Relaxed structures: Ga4Se3S

One point defect at a time was put into Ga4Se3S: S vacancy; Ga vacancy (site 1 of 4); H interstitial. The perfect cell has 32 atoms. Its lattice was held, and the atoms relaxed.

Ga4Se3S (Pmn21), relaxed in r2SCAN+rVV10:
{"group": "Pmn2_1", "cell": {"a": 3.713, "b": 15.96, "c": 6.425}, "sites": [["Ga", "2a", 0, 0.0762, 0.9964], ["Ga", "2a", 0, 0.4241, 0.6667], ["Ga", "2a", 0, 0.5763, 0.6663], ["Ga", "2a", 0, 0.9236, 0.004], ["S", "2a", 0, 0.1397, 0.6674], ["Se", "2a", 0, 0.3502, 0.3336], ["Se", "2a", 0, 0.65, 0.3325], ["Se", "2a", 0, 0.8502, 0.6664]]}

A neutral S vacancy in Ga4Se3S (Pmn21), 32-atom cell, relaxed in r2SCAN+D3(BJ):
31
Lattice="3.7112 0 6.4243 -3.7112 0 6.4243 0 -15.9886 0" pbc="T T T"
Ga -0.01 -1.22 0.039
Se 0.005 -5.579 2.148
Se -0.002 -10.364 2.158
Ga 1.856 -14.85 3.235
Ga -1.856 -1.262 3.214
Ga -1.856 -14.817 3.254
S 0 -13.799 4.287
Ga -0.002 -9.182 4.296
Ga -0.001 -6.751 4.295
Se 0.032 -2.382 4.273
Se -1.856 -10.367 5.36
Se 1.856 -10.359 5.363
Se -1.856 -5.579 5.375
Se 1.856 -5.586 5.37
Ga -3.686 -14.751 6.418
Ga -0.025 -14.751 6.418
Ga 0.01 -1.22 6.463
Se -1.856 -13.57 7.512
Se 1.856 -13.628 7.515
Ga -1.856 -9.199 7.506
Ga 1.856 -9.188 7.509
Ga -1.856 -6.77 7.508
Ga 1.856 -6.758 7.51
S 1.856 -2.248 7.503
Se 0.002 -10.364 8.582
Se -0.005 -5.579 8.572
Ga -1.856 -1.305 9.262
S 0 -13.799 10.712
Ga 0.002 -9.182 10.72
Ga 0.001 -6.751 10.719
Se -0.032 -2.382 10.697

A neutral S vacancy in Ga4Se3S (Pmn21), 32-atom cell, relaxed in rVV10:
31
Lattice="3.7988 0 6.5736 -3.7988 0 6.5736 0 -15.9013 0" pbc="T T T"
Se -0.003 -10.377 2.213
Se 0.006 -5.494 2.202
Ga -1.899 -1.265 3.303
Ga 1.899 -14.842 3.405
Ga -1.899 -14.681 3.372
S -0.012 -13.634 4.406
Ga -0.004 -9.173 4.401
Ga -0.002 -6.696 4.4
Se 0.019 -2.457 4.367
Se -1.899 -10.382 5.49
Se 1.899 -10.372 5.492
Se -1.899 -5.501 5.507
Se 1.899 -5.506 5.499
Ga 0.122 -1.181 6.503
Ga 3.676 -1.181 6.503
Ga -3.76 -14.579 6.573
Ga -0.038 -14.579 6.573
Se -1.899 -13.462 7.748
Se 1.899 -13.484 7.711
Ga -1.899 -9.189 7.685
Ga 1.899 -9.176 7.688
Ga -1.899 -6.715 7.688
Ga 1.899 -6.698 7.69
S 1.899 -2.27 7.67
Se 0.003 -10.377 8.786
Se -0.006 -5.494 8.776
Ga -1.899 -1.432 9.351
Se -0.019 -2.457 10.94
S 0.012 -13.634 10.98
Ga 0.004 -9.173 10.974
Ga 0.002 -6.696 10.973

A neutral S vacancy in Ga4Se3S (Pmn21), 32-atom cell, relaxed in r2SCAN+rVV10:
31
Lattice="3.7131 0 6.4251 -3.7131 0 6.4251 0 -15.9603 0" pbc="T T T"
Ga -0.011 -1.221 0.039
Se 0.005 -5.562 2.146
Se -0.002 -10.351 2.157
Ga 1.857 -14.823 3.239
Ga -1.857 -1.264 3.217
Ga -1.857 -14.791 3.258
S 0 -13.769 4.291
Ga -0.003 -9.167 4.295
Ga -0.001 -6.735 4.294
Se 0.033 -2.385 4.273
Se -1.857 -10.355 5.358
Se 1.857 -10.346 5.361
Se -1.857 -5.562 5.374
Se 1.857 -5.568 5.369
Ga -3.689 -14.724 6.422
Ga -0.024 -14.724 6.422
Ga 0.011 -1.221 6.464
Se 1.857 -13.598 7.519
Se -1.857 -13.542 7.515
Ga -1.857 -9.185 7.505
Ga 1.857 -9.174 7.508
Ga -1.857 -6.756 7.507
Ga 1.857 -6.742 7.509
S 1.857 -2.254 7.506
Se 0.002 -10.351 8.582
Se -0.005 -5.562 8.571
Ga -1.857 -1.303 9.263
S 0 -13.769 10.716
Ga 0.003 -9.167 10.72
Ga 0.001 -6.735 10.719
Se -0.033 -2.385 10.698

A neutral Ga vacancy (site 1 of 4) in Ga4Se3S (Pmn21), 32-atom cell, spin-polarized, relaxed in r2SCAN+D3(BJ):
31
Lattice="3.7112 0 6.4243 -3.7112 0 6.4243 0 -15.9886 0" pbc="T T T"
Ga 0 -1.47 0.37
Se 0 -10.362 2.098
Se 0 -5.57 2.114
Ga -1.855 -1.215 3.378
Ga 1.855 -1.215 3.378
S 0 -13.727 3.95
Ga 0 -9.192 4.245
Ga 0 -6.754 4.25
Se 0 -1.367 5.107
Se -1.856 -10.362 5.318
Se 1.856 -10.362 5.318
Se -1.85 -5.578 5.331
Se 1.85 -5.578 5.331
Ga 0 -15.001 5.895
Se -1.755 -13.875 7.199
Se 1.755 -13.875 7.199
Ga -1.852 -9.181 7.459
Ga 1.852 -9.181 7.459
Ga -1.852 -6.743 7.479
Ga 1.852 -6.743 7.479
S -1.902 -2.291 7.849
S 1.902 -2.291 7.849
Se 0 -10.365 8.534
Se 0 -5.563 8.545
Ga -1.778 -14.798 9.483
Ga 1.778 -14.798 9.483
S 0 -13.789 10.638
Ga 0 -9.18 10.674
Ga 0 -6.741 10.68
Se 0 -2.379 10.918
Ga 0 -15.024 12.682

A neutral Ga vacancy (site 1 of 4) in Ga4Se3S (Pmn21), 32-atom cell, spin-polarized, relaxed in rVV10:
31
Lattice="3.7988 0 6.5736 -3.7988 0 6.5736 0 -15.9013 0" pbc="T T T"
Ga 0 -1.498 0.39
Se 0 -10.38 2.134
Se 0 -5.483 2.153
Ga -1.89 -1.234 3.464
Ga 1.89 -1.234 3.464
S 0 -13.59 4.059
Ga 0 -9.186 4.332
Ga 0 -6.698 4.338
Se 0 -1.397 5.254
Se -1.9 -10.379 5.429
Se 1.9 -10.379 5.429
Se -1.892 -5.496 5.447
Se 1.892 -5.496 5.447
Ga 0 -14.872 6.051
Se -1.8 -13.717 7.378
Se 1.8 -13.717 7.378
Ga -1.895 -9.174 7.621
Ga 1.895 -9.174 7.621
Ga -1.895 -6.685 7.646
Ga 1.895 -6.685 7.646
S -1.944 -2.32 8.034
S 1.944 -2.32 8.034
Se 0 -10.383 8.723
Se 0 -5.476 8.734
Ga -1.818 -14.68 9.711
Ga 1.818 -14.68 9.711
S 0 -13.655 10.895
Ga 0 -9.172 10.911
Ga 0 -6.683 10.919
Se 0 -2.425 11.175
Ga 0 -14.912 12.992

A neutral Ga vacancy (site 1 of 4) in Ga4Se3S (Pmn21), 32-atom cell, spin-polarized, relaxed in r2SCAN+rVV10:
31
Lattice="3.7131 0 6.4251 -3.7131 0 6.4251 0 -15.9603 0" pbc="T T T"
Ga 0 -1.468 0.376
Se 0 -10.353 2.091
Se 0 -5.556 2.109
Ga -1.856 -1.213 3.385
Ga 1.856 -1.213 3.385
S 0 -13.694 3.957
Ga 0 -9.181 4.239
Ga 0 -6.743 4.245
Se 0 -1.365 5.116
Se -1.857 -10.353 5.312
Se 1.857 -10.353 5.312
Se -1.85 -5.564 5.326
Se 1.85 -5.564 5.326
Ga 0 -14.971 5.903
Se -1.756 -13.842 7.206
Se 1.756 -13.842 7.206
Ga -1.852 -9.171 7.454
Ga 1.852 -9.171 7.454
Ga -1.852 -6.73 7.475
Ga 1.852 -6.73 7.475
S -1.902 -2.29 7.856
S 1.902 -2.29 7.856
Se 0 -10.356 8.53
Se 0 -5.548 8.54
Ga -1.778 -14.766 9.49
Ga 1.778 -14.766 9.49
S 0 -13.755 10.645
Ga 0 -9.169 10.67
Ga 0 -6.728 10.676
Se 0 -2.38 10.925
Ga 0 -14.993 12.689

A neutral H interstitial in Ga4Se3S (Pmn21), 32-atom cell, relaxed in r2SCAN+D3(BJ):
33
Lattice="3.7112 0 6.4243 -3.7112 0 6.4243 0 -15.9886 0" pbc="T T T"
Se -0.002 -10.436 2.15
Se 0 -5.646 2.141
Ga -1.856 -14.796 3.227
H 1.856 -0.021 3.306
Ga 1.856 -14.305 3.358
S -0.15 -13.671 4.34
Ga 0.006 -9.252 4.284
Ga 0.007 -6.828 4.28
Se -0.097 -2.526 4.287
Se -1.856 -10.406 5.359
Se 1.856 -10.439 5.351
Se -1.856 -5.683 5.363
Se 1.856 -5.648 5.357
Ga -3.677 -14.8 6.394
Ga -0.034 -14.8 6.394
Ga -0.01 -1.251 6.397
S -1.856 -2.356 7.375
Se 1.856 -13.657 7.463
Se -1.856 -13.569 7.468
Ga -1.856 -9.258 7.512
Ga 1.856 -9.263 7.497
Ga -1.856 -6.835 7.513
Ga 1.856 -6.828 7.498
S 1.856 -2.241 7.451
Se 0.002 -10.436 8.574
Se 0 -5.646 8.565
Ga -1.856 -1.699 9.571
Ga 1.856 -1.242 9.571
Ga -0.006 -9.252 10.709
Ga -0.007 -6.828 10.704
Se 0.097 -2.526 10.711
S 0.15 -13.671 10.764
Ga 0.01 -1.251 12.821

A neutral H interstitial in Ga4Se3S (Pmn21), 32-atom cell, relaxed in rVV10:
33
Lattice="3.7988 0 6.5736 -3.7988 0 6.5736 0 -15.9013 0" pbc="T T T"
Se 0.002 -10.435 2.192
Se 0.001 -5.547 2.186
Ga -1.899 -14.675 3.306
Ga 1.899 -14.208 3.34
H 1.899 -0.031 3.303
S -0.072 -13.591 4.438
Ga 0.006 -9.225 4.376
Ga 0.007 -6.757 4.373
Se -0.092 -2.554 4.414
Se -1.899 -10.408 5.471
Se 1.899 -10.434 5.468
Se -1.899 -5.582 5.477
Se 1.899 -5.549 5.473
Ga 0.018 -14.701 6.568
Ga 3.781 -14.701 6.568
Ga 0.017 -1.287 6.598
Ga 3.782 -1.287 6.598
Se -1.899 -13.423 7.583
S -1.899 -2.376 7.589
Se 1.899 -13.465 7.673
Ga -1.899 -9.228 7.673
Ga 1.899 -9.233 7.666
Ga -1.899 -6.759 7.676
Ga 1.899 -6.754 7.666
S 1.899 -2.331 7.664
Se -0.002 -10.435 8.765
Se -0.001 -5.547 8.76
Ga -1.899 -1.751 9.823
Ga 1.899 -1.261 9.8
Ga -0.007 -6.757 10.947
S 0.072 -13.591 11.012
Ga -0.006 -9.225 10.95
Se 0.092 -2.554 10.987

A neutral H interstitial in Ga4Se3S (Pmn21), 32-atom cell, relaxed in r2SCAN+rVV10:
33
Lattice="3.7131 0 6.4251 -3.7131 0 6.4251 0 -15.9603 0" pbc="T T T"
Se 0 -5.627 2.141
Se -0.001 -10.426 2.15
Ga -1.857 -14.767 3.227
H 1.857 -0.02 3.305
Ga 1.857 -14.273 3.366
S -0.153 -13.64 4.343
Ga 0.006 -9.238 4.285
Ga 0.008 -6.813 4.28
Se -0.093 -2.526 4.285
Se -1.857 -10.394 5.36
Se 1.857 -10.428 5.351
Se -1.857 -5.666 5.364
Se 1.857 -5.63 5.357
Ga -3.68 -14.772 6.398
Ga -0.033 -14.772 6.398
Ga -0.008 -1.252 6.397
S -1.857 -2.362 7.371
Se 1.857 -13.623 7.464
Se -1.857 -13.542 7.473
Ga -1.857 -9.244 7.514
Ga 1.857 -9.25 7.498
Ga -1.857 -6.82 7.515
Ga 1.857 -6.813 7.499
S 1.857 -2.248 7.452
Se 0.001 -10.426 8.575
Se 0 -5.627 8.566
Ga -1.857 -1.699 9.565
Ga 1.857 -1.242 9.57
Ga -0.006 -9.238 10.71
Ga -0.008 -6.813 10.705
Se 0.093 -2.526 10.71
S 0.153 -13.64 10.768
Ga 0.008 -1.252 12.822
